Relaxed structures: Cu6SnO8

One point defect at a time was put into Cu6SnO8: O vacancy; Cu vacancy; O interstitial. The perfect cell has 30 atoms. Its lattice was held, and the atoms relaxed.

A neutral O vacancy in Cu6SnO8 (Fm-3m), 30-atom cell, relaxed in r2SCAN:
29
Lattice="3.2286 -5.5921 0 3.2286 1.864 5.2723 -6.4572 -3.7281 5.2723" pbc="T T T"
Cu 1.609 -2.799 0.109
O 1.647 -4.644 0.9
O 0.03 -1.844 0.9
Cu 1.454 0.839 2.629
Cu -1.605 -4.655 2.651
Cu 1.769 -4.705 2.76
Cu 0.039 -1.708 2.76
O -0.034 -3.748 3.138
O -1.911 -4.832 4.51
O 1.429 0.825 4.483
O 1.894 -4.738 4.619
O 0.072 -1.583 4.619
Cu -1.689 -6.575 5.244
Cu -3.31 -3.767 5.244
Sn -0.001 -3.728 5.234
Cu -1.614 -0.932 5.262
Cu 3.313 -3.707 5.379
Cu 1.674 -0.869 5.379
O -0.053 -5.84 5.911
O -1.855 -2.718 5.911
O -4.858 -2.805 6.044
O 1.922 -2.618 6.058
O 0.024 -3.714 7.394
Cu -0.022 -5.593 7.812
Cu -1.626 -2.815 7.812
O -3.206 -1.851 8.197
O -0.077 -5.374 9.692
O -1.464 -2.972 9.692
Sn -3.239 -1.87 10.328

A neutral O vacancy in Cu6SnO8 (Fm-3m), 30-atom cell, relaxed in PBEsol:
29
Lattice="3.2254 -5.5866 0 3.2254 1.8622 5.2671 -6.4509 -3.7244 5.2671" pbc="T T T"
Cu 1.61 -2.795 0.105
O 1.62 -4.628 0.887
O 0.027 -1.87 0.887
Cu -1.604 -4.651 2.646
Cu 1.46 0.843 2.631
Cu 1.749 -4.702 2.741
Cu 0.027 -1.721 2.741
O -0.027 -3.74 3.11
O -1.894 -4.818 4.512
O 1.415 0.817 4.479
O 1.891 -4.745 4.589
O 0.062 -1.576 4.589
Sn -0.001 -3.725 5.229
Cu -1.677 -6.563 5.252
Cu -3.296 -3.758 5.252
Cu -1.613 -0.931 5.252
Cu 3.299 -3.705 5.358
Cu 1.667 -0.877 5.358
O -0.042 -5.838 5.922
O -1.852 -2.704 5.922
O -4.834 -2.791 6.048
O 1.899 -2.628 6.042
O 0.02 -3.713 7.409
Cu -0.014 -5.585 7.818
Cu -1.618 -2.806 7.818
O -3.205 -1.851 8.198
O -0.065 -5.357 9.698
O -1.446 -2.964 9.698
Sn -3.233 -1.867 10.332

A neutral Cu vacancy in Cu6SnO8 (Fm-3m), 30-atom cell, relaxed in r2SCAN:
{"group": "C2/m", "cell": {"a": 9.132, "b": 9.132, "c": 9.132, "beta": 90.0}, "sites": [["Cu", "2a", 0, 0, 0], ["Cu", "2b", 0, 0.5, 0], ["Cu", "2c", 0, 0, 0.5], ["Cu", "4e", 0.25, 0.25, 0], ["Cu", "4f", 0.25, 0.25, 0.5], ["Cu", "8j", 0.0046, 0.2468, 0.7509], ["O", "8j", 0.105, 0.1412, 0.3931], ["O", "8j", 0.1073, 0.3599, 0.8947], ["O", "8j", 0.1112, 0.1397, 0.1127], ["O", "8j", 0.1227, 0.3482, 0.6217], ["Sn", "4i", 0.2451, 0.5, 0.7442]]}

A neutral Cu vacancy in Cu6SnO8 (Fm-3m), 30-atom cell, relaxed in PBEsol:
{"group": "C2/m", "cell": {"a": 9.123, "b": 9.123, "c": 9.123, "beta": 90.0}, "sites": [["Cu", "2a", 0, 0, 0], ["Cu", "2c", 0, 0, 0.5], ["Cu", "2d", 0, 0.5, 0.5], ["Cu", "4e", 0.25, 0.25, 0], ["Cu", "4f", 0.25, 0.25, 0.5], ["Cu", "8j", 0.0051, 0.2462, 0.7489], ["O", "8j", 0.1051, 0.1415, 0.1071], ["O", "8j", 0.1076, 0.3595, 0.6054], ["O", "8j", 0.1105, 0.14, 0.3881], ["O", "8j", 0.1214, 0.3481, 0.8795], ["Sn", "4i", 0.2449, 0.5, 0.756]]}

A neutral O interstitial in Cu6SnO8 (Fm-3m), 30-atom cell, relaxed in r2SCAN:
31
Lattice="3.2286 -5.5921 0 3.2286 1.864 5.2723 -6.4572 -3.7281 5.2723" pbc="T T T"
Sn 3.188 -5.495 0.018
Cu 1.707 -2.622 0.251
O 3.236 -5.467 2.224
O 2.177 -2.351 2.221
Cu 1.706 -4.34 2.63
Cu 0.219 -1.765 2.63
Cu -1.653 -4.562 2.658
O -0.079 -3.653 3.078
O -1.86 -4.682 4.547
O 4.584 -4.689 4.509
O -3.238 -7.13 4.55
O -4.669 -4.651 4.55
O 1.777 -4.67 4.556
O -0.031 -1.538 4.556
Cu -1.645 -6.424 5.291
Cu 1.586 -6.42 5.271
Cu -3.262 -3.625 5.291
Sn -0.028 -3.624 5.268
Cu 3.2 -3.633 5.262
Cu 1.578 -0.824 5.262
O -1.43 -8.162 6.027
O -0.031 -5.716 6.014
O -1.841 -2.58 6.014
O 1.777 -2.582 6.019
O 4.598 -2.643 5.982
O 3.135 -0.109 5.982
O -0.04 -3.631 7.491
Cu -1.637 -8.281 7.903
Cu -0.036 -5.492 7.929
Cu -1.65 -2.697 7.929
O -0.036 -7.357 8.348

A neutral O interstitial in Cu6SnO8 (Fm-3m), 30-atom cell, relaxed in PBEsol:
31
Lattice="3.2254 -5.5866 0 3.2254 1.8622 5.2671 -6.4509 -3.7244 5.2671" pbc="T T T"
Cu 1.704 -2.62 0.244
O 3.234 -5.461 2.231
O 2.141 -2.368 2.214
Cu 1.709 -4.333 2.631
Cu 0.223 -1.76 2.631
Cu -1.653 -4.559 2.655
O -0.08 -3.65 3.069
O -3.238 -7.115 4.543
O -4.659 -4.653 4.543
O -1.862 -4.679 4.539
O 1.781 -4.669 4.549
O 4.582 -4.683 4.507
O -0.032 -1.53 4.549
Sn -3.265 -9.214 5.286
Cu -1.642 -6.418 5.282
Cu 1.587 -6.413 5.269
Cu -3.258 -3.619 5.282
Sn -0.029 -3.621 5.261
Cu 3.197 -3.631 5.26
Cu 1.575 -0.822 5.26
O -1.427 -8.152 6.019
O -0.03 -5.716 6.01
O -1.844 -2.575 6.01
O 1.779 -2.577 6.015
O 4.589 -2.634 5.982
O 3.135 -0.115 5.982
O -0.04 -3.628 7.488
Cu -1.631 -8.27 7.895
Cu -0.033 -5.485 7.92
Cu -1.646 -2.692 7.92
O -0.03 -7.346 8.333
